Relaxed structures: ZnCl2

Films of ZnCl2 with (100) faces were cut to different thicknesses. Each has the bulk's composition, and bare surfaces. The in-plane lattice was held at the bulk's, and all atoms relaxed.

ZnCl2 (Pna21), relaxed in PBEsol (VASP):
{"group": "Pna2_1", "cell": {"a": 6.381, "b": 7.813, "c": 6.102}, "sites": [["Cl", "4a", 0.068, 0.1197, 0.0029], ["Cl", "4a", 0.0868, 0.6353, 0.9949], ["Zn", "4a", 0.0769, 0.1251, 0.3751]]}

The (100) surface of ZnCl2 (Pna21), 6.4 Å film, relaxed in PBEsol (VASP):
12
Lattice="7.813 0 0 0 6.1023 0 0 0 17.2977" pbc="T T F"
Cl 3.028 2.819 6.69
Cl 4.787 5.869 6.692
Cl 0.812 0.264 7.416
Cl 7 3.312 7.417
Zn 3.021 0.747 7.635
Zn 4.792 3.797 7.636
Zn 0.886 0.746 9.662
Zn 6.927 3.798 9.662
Cl 3.093 0.26 9.881
Cl 4.718 3.316 9.881
Cl 0.88 2.817 10.605
Cl 6.934 5.87 10.607

The (100) surface of ZnCl2 (Pna21), 9.6 Å film, relaxed in PBEsol (VASP):
18
Lattice="7.813 0 0 0 6.1023 0 0 0 20.4882" pbc="T T F"
Cl 3.307 3.015 6.327
Cl 7.228 3.07 6.428
Cl 5.257 6.06 6.976
Zn 3.329 0.967 7.126
Zn 5.348 3.739 7.179
Cl 1.481 6.088 7.772
Cl 4.911 3.175 9.402
Zn 1.058 0.699 9.924
Cl 0.967 2.976 9.975
Cl 6.846 6.027 10.513
Zn 6.755 3.75 10.564
Cl 2.902 0.124 11.086
Cl 6.332 3.037 12.717
Zn 2.465 0.688 13.31
Zn 4.484 4.018 13.363
Cl 2.556 3.008 13.512
Cl 0.585 0.018 14.06
Cl 4.506 6.066 14.161

The (100) surface of ZnCl2 (Pna21), 12.8 Å film, relaxed in PBEsol (VASP):
24
Lattice="7.813 0 0 0 6.1023 0 0 0 23.6786" pbc="T T F"
Cl 3.077 3.009 6.417
Cl 6.977 3.044 6.377
Cl 5.025 6.033 7.014
Zn 3.089 0.923 7.104
Zn 5.141 3.704 7.238
Cl 1.198 6.079 7.672
Cl 4.779 3.189 9.476
Zn 0.823 0.776 9.798
Cl 0.806 3.036 9.808
Zn 6.634 3.799 10.592
Cl 6.678 6.086 10.554
Cl 2.65 0.039 10.925
Cl 6.557 3.09 12.754
Zn 2.727 0.748 13.086
Cl 2.772 3.035 13.124
Zn 4.73 3.827 13.881
Cl 4.712 6.087 13.871
Cl 0.873 0.137 14.202
Cl 5.105 3.028 16.006
Zn 1.234 0.653 16.441
Zn 6.996 3.974 16.574
Cl 1.118 2.982 16.664
Cl 3.071 6.095 17.301
Cl 6.983 6.06 17.262
